Relaxed structures from a DFT study of Mo on B's site in BN (P63/mmc)

They can include metastable forms and reference structures, such as a clean host or a free molecule. Learned potentials proposed many of the starting structures, and made any amorphous part.

A periodic cell (B99MoN100, charge +1, atomic moments summing to 1.8 μB), relaxed in r2SCAN+rVV10:
200
Lattice="12.5026 0 0 6.2513 10.8276 0 0 0 13.0573" pbc="T T T"
N 8.718 0.718 1.548
N 13.76 5.08 1.55
N 16.232 9.361 1.546
N 3.779 0.718 1.553
N 6.248 0.72 1.579
B 2.549 1.441 1.63
B 5.014 1.449 1.573
B 7.482 1.448 1.571
B 9.947 1.441 1.627
N 2.501 2.89 1.644
N 5 2.891 1.606
N 7.496 2.891 1.607
N 9.995 2.89 1.645
B 3.755 3.615 1.609
B 6.248 3.613 1.614
B 8.74 3.614 1.612
B 11.226 3.656 1.63
B 13.772 3.654 1.629
N 3.751 5.055 1.602
N 6.248 5.053 1.631
N 8.745 5.054 1.607
N 11.237 5.082 1.551
B 5.001 5.773 1.611
B 7.495 5.774 1.613
B 9.988 5.787 1.572
B 12.499 5.789 1.555
B 15.01 5.786 1.568
N 4.998 7.215 1.602
N 7.497 7.215 1.605
N 10.001 7.22 1.578
N 12.499 7.224 1.576
N 14.999 7.219 1.572
B 6.247 7.931 1.609
B 8.753 7.924 1.572
B 11.25 7.941 1.575
B 13.749 7.941 1.571
B 16.246 7.926 1.566
N 6.248 9.38 1.643
N 8.768 9.359 1.553
N 11.253 9.382 1.58
N 13.745 9.381 1.575
B 7.527 10.063 1.629
B 10.01 10.099 1.558
B 12.499 10.104 1.575
B 14.987 10.099 1.551
B 17.473 10.064 1.625
N 1.361 0.656 1.78
N 11.136 0.658 1.776
N 12.498 3.018 1.782
Mo 12.498 1.442 2.825
B 6.252 0.72 4.909
N 5.002 1.443 4.925
N 7.502 1.443 4.925
B 5.005 2.887 4.931
B 7.499 2.887 4.931
N 6.252 3.609 4.912
B 3.752 5.056 4.929
B 6.252 5.053 4.912
B 8.752 5.056 4.931
N 5.001 5.775 4.911
N 7.502 5.775 4.912
N 10.003 5.776 4.924
N 12.503 5.775 4.936
N 15.003 5.776 4.922
B 4.999 7.216 4.929
B 7.505 7.216 4.93
B 10.005 7.22 4.909
B 12.503 7.222 4.9
B 15.002 7.22 4.906
N 8.754 7.941 4.924
N 11.254 7.941 4.892
N 13.753 7.941 4.891
N 16.253 7.941 4.922
B 11.256 9.383 4.902
B 13.751 9.383 4.901
N 10.003 10.106 4.938
N 12.503 10.105 4.893
N 15.003 10.106 4.936
B 3.762 0.718 4.97
B 8.742 0.718 4.969
N 2.505 1.445 5.046
N 9.998 1.445 5.046
B 2.513 2.894 5.028
B 9.991 2.895 5.029
N 3.753 3.61 4.954
N 8.751 3.611 4.955
N 11.249 3.612 5.045
N 13.757 3.612 5.044
B 11.251 5.064 4.968
B 13.755 5.064 4.967
N 6.252 7.938 4.954
B 6.252 9.37 5.028
B 8.761 9.377 4.969
B 16.245 9.377 4.968
N 7.503 10.101 5.045
N 17.504 10.102 5.045
B 1.285 0.703 5.11
B 11.219 0.703 5.11
N 12.503 1.444 5.066
B 12.503 2.926 5.109
N 1.25 0.722 8.205
N 3.751 0.722 8.194
N 6.252 0.722 8.18
N 8.752 0.722 8.193
N 11.253 0.722 8.204
B 2.503 1.444 8.211
B 5.002 1.444 8.191
B 7.501 1.444 8.19
B 10 1.444 8.21
B 12.503 1.444 8.223
N 2.501 2.888 8.203
N 5.001 2.887 8.185
N 7.502 2.887 8.185
N 10.002 2.888 8.204
N 12.503 2.887 8.204
B 3.752 3.61 8.196
B 6.251 3.609 8.185
B 8.75 3.61 8.196
B 11.251 3.611 8.21
B 13.754 3.611 8.21
N 3.751 5.053 8.183
N 6.252 5.053 8.178
N 8.752 5.053 8.185
N 11.252 5.053 8.193
N 13.753 5.053 8.192
B 5.002 5.774 8.184
B 7.501 5.774 8.185
B 10.002 5.775 8.19
B 12.503 5.775 8.191
B 15.004 5.775 8.188
N 5.001 7.218 8.183
N 7.502 7.218 8.184
N 10.002 7.218 8.179
N 12.503 7.218 8.174
N 15.003 7.218 8.176
B 6.251 7.938 8.195
B 8.752 7.939 8.19
B 11.253 7.94 8.179
B 13.753 7.94 8.178
B 16.253 7.939 8.188
N 6.252 9.383 8.203
N 8.752 9.384 8.194
N 11.252 9.384 8.175
N 13.753 9.384 8.174
N 16.254 9.384 8.191
B 7.502 10.104 8.21
B 10.003 10.105 8.193
B 12.503 10.105 8.179
B 15.003 10.105 8.191
B 17.503 10.104 8.209
B 3.751 0.721 11.432
B 6.252 0.721 11.418
B 8.752 0.721 11.43
N 5.001 1.443 11.425
N 7.502 1.443 11.424
N 10.002 1.443 11.45
B 2.501 2.887 11.444
B 5.001 2.887 11.428
B 7.502 2.887 11.428
B 10.002 2.887 11.444
N 3.751 3.608 11.434
N 6.251 3.608 11.428
N 8.752 3.608 11.435
N 13.753 3.608 11.449
B 3.751 5.052 11.425
B 6.252 5.052 11.427
B 8.752 5.052 11.428
B 11.252 5.052 11.43
B 13.753 5.053 11.429
N 5.001 5.774 11.426
N 7.502 5.774 11.428
N 10.002 5.774 11.424
N 12.503 5.774 11.421
N 15.003 5.774 11.421
B 5.001 7.218 11.425
B 7.502 7.217 11.428
B 10.002 7.218 11.418
B 12.503 7.218 11.411
B 15.003 7.218 11.414
N 6.252 7.94 11.434
N 8.752 7.939 11.424
N 11.252 7.94 11.412
N 13.753 7.94 11.409
N 16.254 7.939 11.42
B 6.252 9.383 11.443
B 8.752 9.383 11.432
B 11.253 9.383 11.413
B 13.753 9.383 11.411
B 16.253 9.383 11.428
N 10.002 10.105 11.425
N 12.503 10.105 11.412
N 15.003 10.105 11.421
N 17.504 10.105 11.448
B 1.249 0.722 11.456
B 11.254 0.722 11.455
N 2.501 1.443 11.451
N 12.503 1.443 11.46
B 12.503 2.885 11.456
N 11.253 3.608 11.45
N 7.502 10.105 11.45

A periodic cell (B99MoN100, charge -1), relaxed in r2SCAN+rVV10:
200
Lattice="12.5026 0 0 6.2513 10.8276 0 0 0 13.0573" pbc="T T T"
Mo 12.504 1.444 0.153
N 1.383 0.646 1.302
N 11.12 0.646 1.3
N 12.504 3.043 1.295
B 2.534 1.427 1.546
B 9.97 1.427 1.544
B 11.252 3.647 1.542
B 13.755 3.647 1.545
B 7.533 10.086 1.545
B 17.474 10.086 1.545
N 2.504 2.89 1.564
N 10 2.89 1.558
N 6.252 9.381 1.56
N 3.778 0.719 1.75
B 5.011 1.444 1.744
B 7.494 1.445 1.745
N 5.004 2.889 1.702
N 7.5 2.889 1.699
B 3.747 3.608 1.663
B 6.252 3.61 1.693
B 8.757 3.608 1.658
N 3.753 5.055 1.706
N 6.252 5.054 1.678
N 8.751 5.055 1.698
B 5.002 5.775 1.697
B 7.502 5.775 1.692
B 9.999 5.783 1.744
B 15.008 5.783 1.749
N 5.002 7.216 1.706
N 7.502 7.216 1.7
B 6.252 7.945 1.661
B 8.757 7.933 1.744
B 16.25 7.933 1.749
N 6.252 0.721 1.767
N 8.727 0.719 1.753
N 11.243 5.078 1.752
N 13.764 5.078 1.753
B 12.504 5.784 1.758
N 10.004 7.22 1.766
N 12.503 7.225 1.777
N 15.003 7.22 1.773
B 11.254 7.941 1.771
B 13.753 7.941 1.775
N 8.769 9.363 1.751
N 11.258 9.382 1.773
N 13.749 9.382 1.777
N 16.238 9.364 1.754
B 10.01 10.102 1.755
B 12.504 10.105 1.772
B 14.997 10.102 1.759
B 1.249 0.724 4.865
B 3.75 0.724 4.913
B 6.252 0.724 4.94
B 8.753 0.724 4.912
B 11.254 0.724 4.864
N 2.501 1.445 4.886
N 5.001 1.446 4.933
N 7.502 1.446 4.932
N 10.002 1.445 4.886
N 12.503 1.445 4.853
B 2.5 2.888 4.89
B 5.001 2.889 4.923
B 7.502 2.889 4.921
B 10.004 2.888 4.888
B 12.503 2.888 4.865
N 3.751 3.611 4.916
N 6.252 3.611 4.93
N 8.752 3.611 4.912
N 11.253 3.611 4.886
N 13.753 3.611 4.888
B 3.751 5.054 4.925
B 6.252 5.055 4.927
B 8.752 5.054 4.921
B 11.253 5.053 4.912
B 13.753 5.053 4.915
N 5.001 5.776 4.932
N 7.502 5.776 4.929
N 10.002 5.776 4.932
N 12.503 5.776 4.934
N 15.004 5.776 4.936
B 5.001 7.22 4.925
B 7.501 7.22 4.923
B 10.002 7.22 4.94
B 15.004 7.22 4.943
N 6.251 7.942 4.915
N 8.752 7.941 4.933
N 16.254 7.942 4.936
B 6.252 9.387 4.89
B 8.751 9.386 4.913
B 11.252 9.386 4.949
B 13.754 9.386 4.95
B 16.255 9.386 4.914
N 7.502 10.107 4.888
N 10.002 10.107 4.933
N 15.003 10.107 4.934
N 17.504 10.107 4.887
B 12.503 7.219 4.95
N 11.252 7.942 4.956
N 13.753 7.942 4.958
N 12.503 10.107 4.955
N 1.25 0.721 8.104
N 3.75 0.721 8.146
N 8.749 0.721 8.145
N 11.25 0.721 8.105
B 2.498 1.443 8.13
B 10.001 1.443 8.13
B 12.501 1.444 8.111
N 2.499 2.887 8.133
N 10 2.887 8.13
N 12.501 2.888 8.105
B 11.251 3.609 8.129
B 13.75 3.608 8.132
N 11.251 5.054 8.145
N 13.751 5.053 8.147
N 6.25 9.384 8.132
N 8.751 9.383 8.145
N 16.251 9.384 8.146
B 7.5 10.107 8.13
B 17.502 10.107 8.131
N 6.25 0.721 8.169
B 4.999 1.443 8.162
B 7.5 1.443 8.161
N 5 2.887 8.163
N 7.5 2.887 8.161
B 3.748 3.608 8.156
B 6.25 3.609 8.168
B 8.751 3.608 8.154
N 3.749 5.053 8.164
N 6.25 5.053 8.171
N 8.751 5.053 8.161
B 4.999 5.775 8.169
B 7.5 5.775 8.168
B 10.001 5.774 8.161
B 12.501 5.774 8.157
B 15.001 5.774 8.163
N 4.999 7.218 8.163
N 7.5 7.218 8.162
N 10.001 7.218 8.169
N 12.501 7.218 8.174
N 15.001 7.218 8.171
B 6.25 7.941 8.156
B 8.751 7.941 8.162
B 11.251 7.94 8.175
B 13.751 7.94 8.175
B 16.251 7.941 8.163
N 11.251 9.383 8.173
N 13.751 9.384 8.173
B 10 10.105 8.157
B 12.501 10.105 8.174
B 15.001 10.106 8.157
N 12.502 1.445 11.016
B 1.247 0.725 11.327
B 11.255 0.725 11.325
N 2.516 1.455 11.312
N 9.985 1.454 11.31
B 2.512 2.895 11.329
B 9.99 2.895 11.327
B 12.502 2.886 11.323
N 11.235 3.619 11.31
N 13.769 3.619 11.311
B 6.251 9.372 11.33
N 7.5 10.088 11.312
N 17.503 10.088 11.312
B 3.749 0.728 11.403
B 8.753 0.728 11.402
N 5.004 1.446 11.44
N 7.498 1.446 11.439
B 5.003 2.889 11.427
B 7.499 2.889 11.425
N 3.759 3.615 11.388
N 6.251 3.612 11.444
N 8.742 3.615 11.385
B 3.752 5.056 11.429
B 6.251 5.054 11.446
B 8.749 5.056 11.426
B 11.248 5.05 11.403
B 13.756 5.05 11.405
N 5.002 5.775 11.447
N 7.5 5.775 11.445
N 9.998 5.778 11.44
N 12.502 5.775 11.44
N 15.005 5.777 11.444
B 5 7.217 11.43
B 7.502 7.217 11.428
N 6.251 7.931 11.39
N 8.751 7.938 11.441
N 16.253 7.938 11.444
B 8.746 9.384 11.403
B 16.258 9.384 11.405
N 10.001 10.107 11.44
N 15.003 10.107 11.44
B 6.251 0.724 11.463
B 10.001 7.219 11.464
B 12.502 7.216 11.481
B 15.003 7.219 11.467
N 11.252 7.941 11.486
N 13.752 7.941 11.487
B 11.249 9.387 11.48
B 13.755 9.387 11.48
N 12.502 10.107 11.485

A periodic cell (B99MoN100, charge -2, atomic moments summing to 0.9 μB), relaxed in r2SCAN+rVV10:
200
Lattice="12.5026 0 0 6.2513 10.8276 0 0 0 13.0573" pbc="T T T"
Mo 12.765 1.294 0.141
N 11.134 0.615 1.155
N 12.537 3.044 1.157
B 10.002 1.41 1.401
N 10.014 2.881 1.415
B 11.282 3.626 1.401
B 13.743 3.645 1.539
B 17.468 10.097 1.536
N 7.509 2.886 1.634
B 8.775 3.596 1.563
N 8.757 5.048 1.635
N 6.253 0.722 1.72
N 8.739 0.718 1.673
B 5.005 1.444 1.73
B 7.505 1.44 1.677
N 2.501 2.895 1.658
N 5.006 2.889 1.701
B 3.743 3.606 1.686
B 6.258 3.606 1.662
N 3.753 5.056 1.703
N 6.255 5.051 1.656
N 11.25 5.067 1.671
B 5.002 5.775 1.683
B 7.508 5.771 1.662
B 10.007 5.774 1.677
B 12.5 5.783 1.723
N 5 7.215 1.702
N 7.503 7.213 1.702
N 10.003 7.218 1.723
B 6.251 7.949 1.684
B 8.754 7.938 1.731
B 11.249 7.944 1.737
N 6.245 9.38 1.652
N 11.25 9.385 1.748
B 12.498 10.107 1.736
B 14.995 10.104 1.724
N 3.768 0.724 1.791
B 2.49 1.432 1.784
N 13.759 5.082 1.76
B 15.003 5.782 1.754
N 12.498 7.228 1.752
N 14.999 7.221 1.774
B 13.748 7.943 1.76
B 16.248 7.937 1.753
N 8.759 9.369 1.791
N 13.743 9.383 1.752
N 16.231 9.365 1.76
B 7.507 10.121 1.782
B 9.998 10.108 1.778
N 1.291 0.698 1.852
B 1.248 0.724 4.871
B 3.749 0.724 4.925
B 6.252 0.723 4.928
B 8.755 0.723 4.892
B 11.256 0.724 4.867
N 2.501 1.445 4.912
N 5.002 1.445 4.936
N 7.502 1.444 4.913
N 10.002 1.444 4.871
N 12.502 1.445 4.882
B 2.499 2.887 4.901
B 5.001 2.888 4.921
B 7.503 2.888 4.9
B 10.004 2.887 4.866
B 12.503 2.885 4.866
N 3.752 3.61 4.923
N 6.252 3.61 4.92
N 8.752 3.61 4.889
N 11.253 3.61 4.871
N 13.753 3.609 4.893
B 3.751 5.053 4.923
B 6.252 5.053 4.917
B 8.753 5.052 4.901
B 11.253 5.051 4.892
B 13.753 5.051 4.906
N 5.002 5.775 4.93
N 7.502 5.774 4.92
N 10.002 5.775 4.913
N 12.503 5.775 4.92
N 15.004 5.775 4.932
B 5.002 7.219 4.923
B 7.502 7.219 4.921
B 10.002 7.218 4.929
B 12.503 7.218 4.935
B 15.005 7.218 4.933
N 6.252 7.94 4.923
N 8.752 7.94 4.936
N 11.253 7.94 4.945
N 13.754 7.94 4.946
N 16.254 7.94 4.932
B 6.252 9.386 4.901
B 8.75 9.386 4.925
B 11.252 9.385 4.943
B 13.755 9.385 4.935
B 16.256 9.386 4.906
N 7.502 10.105 4.912
N 10.002 10.106 4.942
N 12.503 10.106 4.945
N 15.004 10.106 4.921
N 17.504 10.106 4.893
N 1.252 0.721 8.117
N 11.252 0.72 8.116
B 2.499 1.442 8.142
B 10.005 1.442 8.145
B 12.502 1.443 8.133
N 2.501 2.887 8.14
N 10.003 2.886 8.141
N 12.503 2.888 8.116
B 11.255 3.607 8.146
B 13.751 3.607 8.144
N 13.753 5.053 8.147
N 6.252 9.383 8.141
N 16.253 9.383 8.147
B 7.502 10.107 8.143
B 17.504 10.107 8.145
N 3.752 0.72 8.15
N 6.252 0.721 8.169
N 8.752 0.72 8.151
B 5.001 1.442 8.165
B 7.503 1.442 8.166
N 5.002 2.886 8.164
N 7.502 2.886 8.164
B 3.749 3.607 8.16
B 6.252 3.607 8.17
B 8.755 3.607 8.162
N 3.751 5.052 8.162
N 6.252 5.052 8.171
N 8.753 5.052 8.165
N 11.253 5.053 8.152
B 5.001 5.774 8.17
B 7.503 5.774 8.171
B 10.004 5.773 8.167
B 12.503 5.773 8.16
B 15.002 5.774 8.163
N 5.002 7.218 8.164
N 7.503 7.218 8.165
N 10.003 7.218 8.171
N 12.503 7.218 8.17
N 15.003 7.218 8.165
B 6.252 7.941 8.161
B 8.753 7.94 8.166
B 11.253 7.939 8.175
B 13.753 7.939 8.172
B 16.253 7.941 8.163
N 8.753 9.383 8.151
N 11.254 9.383 8.172
N 13.753 9.383 8.169
B 10.002 10.105 8.161
B 12.503 10.104 8.174
B 15.004 10.105 8.159
N 12.493 1.449 10.975
B 1.236 0.731 11.281
N 2.517 1.463 11.292
N 9.99 1.452 11.345
B 2.508 2.902 11.314
N 11.239 3.615 11.345
N 13.769 3.624 11.284
B 6.242 9.371 11.317
N 7.493 10.083 11.295
N 17.498 10.085 11.286
B 3.746 0.734 11.393
B 8.762 0.73 11.409
B 11.279 0.736 11.375
N 5.003 1.448 11.43
N 7.499 1.446 11.431
B 5.003 2.891 11.42
B 7.502 2.889 11.422
B 9.999 2.889 11.362
B 12.504 2.858 11.374
N 3.761 3.618 11.379
N 6.251 3.612 11.434
N 8.743 3.614 11.387
B 11.25 5.04 11.409
B 13.754 5.045 11.385
B 3.751 5.057 11.419
B 6.251 5.053 11.439
B 8.751 5.052 11.423
N 5.002 5.774 11.437
N 7.499 5.773 11.435
N 9.998 5.776 11.432
N 12.501 5.776 11.426
N 15.005 5.778 11.424
B 4.998 7.216 11.421
B 7.499 7.215 11.422
B 15.003 7.218 11.45
N 6.248 7.927 11.381
N 8.749 7.936 11.432
N 16.251 7.936 11.425
B 8.739 9.383 11.395
B 16.261 9.387 11.386
N 9.996 10.11 11.424
N 15 10.106 11.426
B 6.252 0.726 11.454
B 9.999 7.216 11.455
B 12.501 7.214 11.465
N 11.249 7.942 11.47
N 13.75 7.941 11.466
B 11.245 9.388 11.466
B 13.755 9.388 11.465
N 12.499 10.108 11.47

A periodic cell (B99MoN100, atomic moments summing to 2.6 μB), relaxed in r2SCAN+rVV10:
200
Lattice="12.5026 0 0 6.2513 10.8276 0 0 0 13.0573" pbc="T T T"
Mo 12.503 1.831 0.426
N 1.369 0.684 1.256
N 11.134 0.681 1.253
N 6.253 9.388 1.418
B 7.521 10.103 1.425
B 17.486 10.101 1.426
B 6.253 7.949 1.546
B 2.529 1.427 1.589
B 9.974 1.426 1.583
B 6.252 3.608 1.647
N 6.252 5.052 1.627
B 5.003 5.775 1.641
B 7.5 5.775 1.637
N 5.005 7.218 1.606
N 7.501 7.218 1.6
B 8.753 7.939 1.628
B 16.255 7.938 1.64
N 8.761 9.373 1.604
N 16.246 9.373 1.614
N 3.775 0.713 1.698
N 6.252 0.717 1.691
N 8.728 0.713 1.694
B 5.009 1.439 1.695
B 7.494 1.44 1.69
N 2.495 2.887 1.718
N 5.002 2.885 1.662
N 7.502 2.886 1.655
N 10.008 2.886 1.706
B 3.749 3.606 1.693
B 8.755 3.608 1.683
N 3.754 5.052 1.694
N 8.751 5.053 1.686
B 9.996 5.784 1.736
B 15.011 5.784 1.744
N 10 7.219 1.678
N 12.503 7.22 1.724
N 15.005 7.22 1.686
B 11.252 7.937 1.69
B 13.753 7.938 1.693
N 11.258 9.376 1.669
N 13.749 9.377 1.673
B 10.009 10.097 1.655
B 12.503 10.101 1.682
B 14.997 10.097 1.659
B 12.503 5.784 1.827
B 11.249 3.637 1.917
B 13.756 3.638 1.923
N 11.241 5.078 1.855
N 13.766 5.079 1.86
N 12.503 2.973 2.052
B 1.249 0.726 4.897
B 3.751 0.725 4.899
B 6.253 0.725 4.904
B 8.755 0.725 4.894
B 11.256 0.726 4.893
N 2.502 1.446 4.909
N 5.002 1.446 4.908
N 7.503 1.446 4.904
N 10.004 1.446 4.902
N 12.504 1.445 4.93
B 2.501 2.889 4.93
B 5.003 2.89 4.91
B 7.503 2.89 4.906
B 10.004 2.889 4.923
B 12.504 2.887 4.928
N 3.753 3.612 4.925
N 6.253 3.612 4.906
N 8.752 3.612 4.918
B 3.752 5.055 4.923
B 6.253 5.056 4.901
B 8.753 5.056 4.918
N 5.003 5.777 4.904
N 7.502 5.777 4.902
N 10.003 5.778 4.937
N 15.005 5.778 4.942
B 5.003 7.221 4.89
B 7.503 7.222 4.888
B 10.003 7.221 4.917
B 12.504 7.221 4.936
B 15.005 7.221 4.92
N 6.253 7.943 4.877
N 8.753 7.943 4.895
N 11.253 7.943 4.923
N 13.754 7.943 4.924
N 16.255 7.943 4.896
B 6.253 9.388 4.87
B 8.752 9.387 4.884
B 11.253 9.387 4.908
B 13.755 9.387 4.907
B 16.256 9.387 4.883
N 7.503 10.109 4.877
N 10.003 10.108 4.898
N 12.504 10.108 4.909
N 15.004 10.108 4.895
N 17.505 10.108 4.874
N 11.252 3.612 4.953
N 13.755 3.612 4.957
B 11.253 5.054 4.95
B 13.755 5.055 4.955
N 12.504 5.777 4.959
N 1.251 0.722 8.105
N 3.751 0.722 8.128
N 6.252 0.722 8.143
N 8.752 0.722 8.126
N 11.252 0.722 8.104
B 2.502 1.444 8.117
B 5.002 1.444 8.138
B 7.501 1.444 8.137
B 10.001 1.444 8.115
B 12.503 1.443 8.101
N 2.501 2.888 8.133
N 5.001 2.888 8.146
N 7.502 2.888 8.144
N 10.002 2.888 8.131
N 12.503 2.888 8.129
B 3.752 3.61 8.142
B 6.252 3.61 8.147
B 8.751 3.61 8.14
B 11.252 3.61 8.131
B 13.754 3.61 8.133
N 6.252 5.053 8.15
N 8.752 5.053 8.15
B 5.001 5.775 8.146
B 7.501 5.775 8.145
B 10.002 5.775 8.15
N 5.001 7.218 8.137
N 7.502 7.218 8.136
B 6.252 7.94 8.124
B 8.752 7.94 8.134
B 16.254 7.94 8.136
N 6.252 9.384 8.106
N 8.752 9.384 8.122
N 11.253 9.384 8.147
N 13.753 9.384 8.147
N 16.253 9.384 8.122
B 7.502 10.105 8.105
B 10.003 10.105 8.13
B 12.503 10.106 8.145
B 15.003 10.105 8.129
B 17.503 10.105 8.105
N 3.751 5.053 8.152
N 11.252 5.053 8.153
N 13.753 5.053 8.154
B 12.503 5.775 8.155
B 15.004 5.775 8.152
N 10.002 7.218 8.152
N 12.503 7.219 8.162
N 15.003 7.218 8.153
B 11.252 7.94 8.153
B 13.753 7.94 8.153
B 1.268 0.701 11.202
B 11.234 0.701 11.2
N 12.502 1.427 11.153
B 12.502 2.893 11.242
N 7.505 10.095 11.248
N 17.499 10.095 11.246
B 3.756 0.719 11.347
B 8.746 0.719 11.346
N 2.506 1.442 11.259
N 9.996 1.442 11.256
B 2.512 2.885 11.317
B 9.99 2.885 11.313
N 11.248 3.605 11.34
N 13.756 3.604 11.343
B 6.251 9.375 11.28
B 8.756 9.379 11.344
B 16.248 9.379 11.344
B 6.251 0.723 11.413
N 5.001 1.445 11.397
N 7.501 1.445 11.396
B 5.003 2.888 11.4
B 7.499 2.888 11.398
N 3.751 3.608 11.385
N 6.251 3.61 11.415
N 8.751 3.608 11.38
B 3.751 5.053 11.417
B 6.251 5.054 11.417
B 8.75 5.053 11.413
B 11.25 5.058 11.413
B 13.754 5.057 11.416
N 5 5.775 11.418
N 7.502 5.775 11.416
N 10.002 5.773 11.432
N 12.502 5.772 11.44
N 15.002 5.773 11.435
B 5 7.218 11.393
B 7.502 7.218 11.39
B 10.003 7.219 11.431
B 15.001 7.219 11.434
N 6.251 7.937 11.352
N 8.753 7.938 11.395
N 11.252 7.941 11.442
N 13.752 7.94 11.443
N 16.251 7.938 11.396
B 11.254 9.385 11.422
B 13.751 9.384 11.423
N 10.003 10.105 11.374
N 12.502 10.107 11.427
N 15.001 10.105 11.374
B 12.502 7.221 11.451

A periodic cell (B99MoN100, charge +2, atomic moments summing to 0.9 μB), relaxed in r2SCAN+rVV10:
200
Lattice="12.5026 0 0 6.2513 10.8276 0 0 0 13.0573" pbc="T T T"
N 8.72 0.719 1.541
N 16.234 9.361 1.535
B 14.986 10.098 1.543
N 3.77 0.718 1.565
N 6.247 0.721 1.588
N 11.15 0.665 1.635
B 5.014 1.449 1.575
B 7.479 1.449 1.573
B 9.933 1.449 1.569
B 2.561 1.453 1.612
N 2.502 2.889 1.592
N 5.001 2.889 1.594
N 7.494 2.89 1.604
N 9.996 2.892 1.631
B 3.763 3.617 1.578
B 6.247 3.614 1.607
B 8.73 3.62 1.607
B 11.206 3.675 1.646
B 13.789 3.658 1.601
N 3.751 5.054 1.588
N 6.247 5.052 1.623
N 8.744 5.055 1.611
N 11.236 5.084 1.573
N 13.758 5.074 1.552
B 5.001 5.771 1.603
B 7.492 5.771 1.614
B 9.983 5.79 1.582
B 12.498 5.793 1.567
B 15.013 5.786 1.566
N 4.999 7.214 1.598
N 7.498 7.213 1.61
N 10 7.219 1.588
N 12.5 7.223 1.588
N 14.999 7.218 1.58
B 6.249 7.919 1.602
B 8.754 7.919 1.585
B 11.25 7.94 1.587
B 13.749 7.941 1.579
B 16.246 7.921 1.566
N 6.252 9.379 1.626
N 8.769 9.357 1.581
N 11.254 9.382 1.595
N 13.746 9.382 1.58
B 17.474 10.047 1.563
B 10.015 10.095 1.578
B 12.501 10.105 1.585
B 7.533 10.036 1.651
N 1.362 0.651 1.837
N 12.495 3.023 1.821
Mo 12.447 1.418 2.741
B 6.253 0.719 4.909
B 8.738 0.716 4.942
N 5.004 1.443 4.92
N 7.502 1.443 4.91
N 12.504 1.444 4.929
B 5.006 2.887 4.926
B 7.499 2.887 4.922
N 3.752 3.609 4.938
N 6.253 3.609 4.906
N 8.753 3.61 4.936
B 3.753 5.056 4.924
B 6.253 5.053 4.911
B 8.752 5.057 4.928
N 5.002 5.775 4.904
N 7.503 5.775 4.909
N 10.003 5.777 4.923
N 12.504 5.777 4.932
N 15.004 5.777 4.916
B 5 7.216 4.92
B 7.505 7.216 4.928
B 10.006 7.22 4.916
B 12.504 7.224 4.907
B 15.002 7.22 4.906
N 6.253 7.941 4.936
N 8.755 7.94 4.924
N 11.254 7.941 4.898
N 13.754 7.941 4.891
N 16.253 7.94 4.908
B 11.258 9.382 4.909
B 13.75 9.382 4.9
B 16.242 9.374 4.941
N 10.005 10.105 4.935
N 12.504 10.105 4.894
N 15.003 10.105 4.914
B 3.767 0.716 4.965
B 11.214 0.699 5.042
N 2.506 1.444 5.013
N 10 1.444 4.984
B 2.514 2.894 5.003
B 9.992 2.895 4.994
N 11.252 3.613 5.007
N 13.756 3.613 5.01
B 11.252 5.07 4.962
B 13.757 5.069 4.961
B 6.254 9.37 4.994
B 8.766 9.374 4.965
N 7.505 10.102 5.009
N 17.504 10.103 4.984
B 1.294 0.699 5.059
B 12.505 2.935 5.058
N 1.251 0.722 8.172
N 3.751 0.722 8.176
N 6.252 0.722 8.165
N 8.752 0.722 8.167
N 11.253 0.722 8.166
B 2.503 1.444 8.186
B 5.003 1.444 8.175
B 7.501 1.444 8.171
B 10 1.444 8.179
B 12.503 1.444 8.187
N 2.501 2.887 8.18
N 5.002 2.887 8.17
N 7.502 2.887 8.168
N 10.002 2.887 8.175
N 12.503 2.887 8.171
B 3.753 3.61 8.178
B 6.252 3.61 8.171
B 8.75 3.61 8.176
B 11.251 3.611 8.183
B 13.755 3.611 8.185
N 3.752 5.053 8.168
N 6.252 5.053 8.166
N 8.752 5.053 8.17
N 11.253 5.053 8.175
N 13.754 5.053 8.174
B 5.002 5.774 8.17
B 7.501 5.774 8.171
B 10.001 5.775 8.176
B 12.503 5.776 8.176
B 15.005 5.775 8.173
N 5.002 7.218 8.166
N 7.502 7.218 8.17
N 10.002 7.218 8.169
N 12.503 7.218 8.164
N 15.004 7.218 8.163
B 6.252 7.938 8.175
B 8.752 7.939 8.176
B 11.253 7.94 8.169
B 13.753 7.94 8.165
B 16.254 7.939 8.169
N 6.252 9.384 8.175
N 8.752 9.384 8.176
N 11.253 9.384 8.165
N 13.753 9.384 8.16
N 16.254 9.384 8.166
B 7.503 10.103 8.184
B 10.004 10.105 8.177
B 12.503 10.106 8.167
B 15.003 10.105 8.169
B 17.503 10.103 8.178
B 1.25 0.721 11.441
B 3.752 0.721 11.426
B 6.252 0.721 11.412
B 8.751 0.72 11.417
B 11.253 0.721 11.436
N 2.5 1.442 11.448
N 5.001 1.442 11.423
N 7.502 1.442 11.419
N 10.002 1.442 11.439
N 12.503 1.443 11.448
B 2.502 2.887 11.433
B 5.002 2.887 11.418
B 7.501 2.886 11.418
B 10.002 2.887 11.431
B 12.503 2.886 11.44
N 3.751 3.608 11.428
N 6.252 3.608 11.422
N 8.752 3.608 11.431
N 11.253 3.608 11.447
N 13.753 3.608 11.446
B 3.752 5.052 11.416
B 6.252 5.052 11.418
B 8.752 5.052 11.422
B 11.252 5.053 11.427
B 13.753 5.053 11.423
N 5.001 5.774 11.42
N 7.502 5.774 11.426
N 10.002 5.774 11.427
N 12.503 5.774 11.426
N 15.003 5.774 11.419
B 5.001 7.217 11.415
B 7.502 7.217 11.422
B 10.003 7.218 11.418
B 12.503 7.218 11.412
B 15.003 7.217 11.408
N 6.252 7.939 11.43
N 8.752 7.939 11.427
N 11.253 7.939 11.419
N 13.753 7.939 11.412
N 16.254 7.939 11.415
B 6.252 9.382 11.43
B 8.753 9.382 11.428
B 11.253 9.383 11.414
B 13.753 9.383 11.407
B 16.253 9.382 11.415
N 7.502 10.105 11.448
N 10.002 10.105 11.429
N 12.503 10.105 11.415
N 15.003 10.105 11.415
N 17.504 10.105 11.438
